Computed properties of AgNi4In (P-6m2)

AgNi4In was derived from AgCu4In (P-6m2; itself made from Ni2In by substitution) by replacing Cu by Ni.

How was it computed?
VASP relaxed the cell in PBEsol, with PBE PAW potentials (Ni, Ag, In_d), a 500 eV cutoff, Gaussian smearing of 0.1 eV. A copy was also relaxed with the machine-learned potential MACE-MPA-0.

Computing times, on virtual CPUs of a shared server
Method | k-points | One run
PBEsol (VASP) | 9×9×7 | 1.7 min on 1 CPU
MACE-MPA-0 | n/a | under 1 s on 1 CPU
One run is the wall time to compute the 6-atom cell from scratch, at fixed geometry with those k-points, plus any analysis of its bands, orbitals and charges, which differs between methods.

A machine-learned potential finds that this structure, once disturbed, distorts and gains at least 85 meV per atom. The density of states is a broadened average over interpolated bands, and can be 20% or more from the value at the Fermi level itself. The orbitals' densities at the program's own Fermi level add up to more than the PBEsol density of states. Two such values in three are over 10% too low, and some by half. The properties listed below are for a state with no moment on Ni.

Where are the atoms?
The crystal is hexagonal, P-6m2 (No. 187), with a = 4.239 Å, c = 5.026 Å. Its sites are Ni 2g (0, 0, 0.255), 1f (2/3, 1/3, 1/2), 1c (1/3, 2/3, 0); Ag 1d (1/3, 2/3, 1/2); In 1e (2/3, 1/3, 0).

What is known of its stability?
At 0 K, MACE-MPA-0 finds it unstable against strain. In PBEsol it is unstable against its elements.

What does the calculation predict?
Formation energy (eV/atom): PBEsol gives 0.151, MACE-MPA-0 gives 0.184
Volume per atom (Å³): PBEsol gives 13.04, MACE-MPA-0 gives 13.76
Density of states at E_F (states/eV per atom): PBEsol gives 0.84

It has no band gap in PBEsol, and the states at the Fermi level are mainly Ni d.